Relaxed structures: NaLiMn4S8

Biaxial strain was applied to NaLiMn4S8 in the (110) plane. Positive strain is tensile. The atoms and the rest of the lattice relaxed, so that the only stress is the imposed one.

NaLiMn4S8 (F-43m), -1% biaxial strain in the (110) plane, spin-polarized, relaxed in PBEsol (VASP):
{"group": "Imm2", "cell": {"a": 6.931, "b": 7.089, "c": 9.801}, "sites": [["Li", "2a", 0, 0, 0.0029], ["Mn", "4c", 0.2474, 0.5, 0.1259], ["Mn", "4d", 0, 0.2506, 0.3748], ["Na", "2b", 0, 0.5, 0.7429], ["S", "4c", 0.2131, 0, 0.3924], ["S", "4c", 0.2226, 0.5, 0.3637], ["S", "4d", 0, 0.2087, 0.6081], ["S", "4d", 0, 0.2773, 0.1372]]}

NaLiMn4S8 (F-43m), -0.5% biaxial strain in the (110) plane, spin-polarized, relaxed in PBEsol (VASP):
{"group": "Imm2", "cell": {"a": 6.966, "b": 7.044, "c": 9.851}, "sites": [["Li", "2a", 0, 0, 0.0015], ["Mn", "4c", 0.2481, 0.5, 0.1258], ["Mn", "4d", 0, 0.251, 0.3745], ["Na", "2b", 0, 0.5, 0.7466], ["S", "4c", 0.2126, 0, 0.3932], ["S", "4c", 0.223, 0.5, 0.3627], ["S", "4d", 0, 0.2105, 0.607], ["S", "4d", 0, 0.277, 0.1377]]}

NaLiMn4S8 (F-43m), +0.5% biaxial strain in the (110) plane, spin-polarized, relaxed in PBEsol (VASP):
{"group": "Imm2", "cell": {"a": 6.959, "b": 7.036, "c": 9.95}, "sites": [["Li", "2a", 0, 0, 0.9986], ["Mn", "4c", 0.2484, 0.5, 0.8742], ["Mn", "4d", 0, 0.2508, 0.6256], ["Na", "2b", 0, 0.5, 0.2531], ["S", "4c", 0.2137, 0, 0.6052], ["S", "4c", 0.2238, 0.5, 0.6388], ["S", "4d", 0, 0.2118, 0.3946], ["S", "4d", 0, 0.2763, 0.8607]]}

NaLiMn4S8 (F-43m), +1% biaxial strain in the (110) plane, spin-polarized, relaxed in PBEsol (VASP):
{"group": "Imm2", "cell": {"a": 6.917, "b": 7.071, "c": 9.999}, "sites": [["Li", "2a", 0, 0, 0.0027], ["Mn", "4c", 0.2482, 0.5, 0.126], ["Mn", "4d", 0, 0.2504, 0.3745], ["Na", "2b", 0, 0.5, 0.7443], ["S", "4c", 0.2151, 0, 0.3957], ["S", "4c", 0.2242, 0.5, 0.3605], ["S", "4d", 0, 0.2116, 0.6046], ["S", "4d", 0, 0.2761, 0.1402]]}

NaLiMn4S8 (F-43m), +1% biaxial strain in the (110) plane, other dimensions held, spin-polarized, relaxed in PBEsol (VASP):
{"group": "Imm2", "cell": {"a": 7.001, "b": 7.071, "c": 9.999}, "sites": [["Li", "2a", 0, 0, 0.0012], ["Mn", "4c", 0.2486, 0.5, 0.1257], ["Mn", "4d", 0, 0.2507, 0.3745], ["Na", "2b", 0, 0.5, 0.7474], ["S", "4c", 0.2128, 0, 0.3951], ["S", "4c", 0.2226, 0.5, 0.3606], ["S", "4d", 0, 0.2112, 0.6051], ["S", "4d", 0, 0.2775, 0.1397]]}
